Ba2SrInGaSn2 (P1)

This crystal was modelled from Ba3InGaSn2 (Imm2) by replacing 33.3% of the Ba by Sr in an ordered pattern.

r2SCAN: meta-GGA DFT (VASP), gave the structure
PBEsol: plane-wave DFT (GPAW), relaxed for itself
MACE-MPA-0: machine-learned potential, relaxed for itself

Computing times, on virtual CPUs of a shared Intel Xeon server
Method | k-points | One run
r2SCAN (VASP) | 4×4×4 | not given
r2SCAN (GPAW) | 4×4×4 | 38 min on 8 CPUs
PBEsol (GPAW) | 4×4×4 | 4.6 min on 8 CPUs
MS0 (VASP) | 4×4×4 | not given
MACE-MPA-0 | n/a | under 1 s on 1 CPU
One run is the wall time to compute the 14-atom cell from scratch, at fixed geometry with those k-points, plus any analysis of its bands, orbitals and charges, which differs between methods.

The density of states is a broadened average over interpolated bands, and can be 20% or more from the value at the Fermi level itself.

Property | Method and value
Formation energy (eV/atom) | r2SCAN gives −0.715, PBEsol gives −0.616, MACE-MPA-0 gives −0.572
Volume per atom (Å³) | r2SCAN gives 35.42, PBEsol gives 34.05, MACE-MPA-0 gives 35.54
Bulk modulus (GPa) | MACE-MPA-0 gives 27
Density of states within 0.4 eV of E_F (states/eV per atom) | r2SCAN gives 0.35, PBEsol gives 0.42

It has no band gap in r2SCAN.

At 0 K, MACE-MPA-0 finds no imaginary vibration in a supercell of 56 atoms. Its r2SCAN energy of mixing from Ba3InGaSn2 and Sr3InGaSn2 in the Imm2 structure is +10 meV/atom.

Triclinic, P1 (No. 1), with a = 6.924 Å, b = 6.925 Å, c = 10.956 Å, α = 88.1°, β = 71.6°, γ = 84.1°
Ga (0.136, 0.254, 0.2312), (0.633, 0.746, 0.2312)
In (0.005, 0.248, 0.4814), (0.513, 0.752, 0.4814)
Sn (0.456, 0.002, 0.0914), (0.956, 0.498, 0.0855), (0.178, 0.000, 0.6439), (0.677, 0.500, 0.6455)
Ba (0.001, 0.000, 0.9982), (0.502, 0.500, 0.9978), (0.633, 0.001, 0.7318), (0.072, 0.749, 0.3568)
Sr (0.142, 0.499, 0.7174), (0.571, 0.251, 0.3560)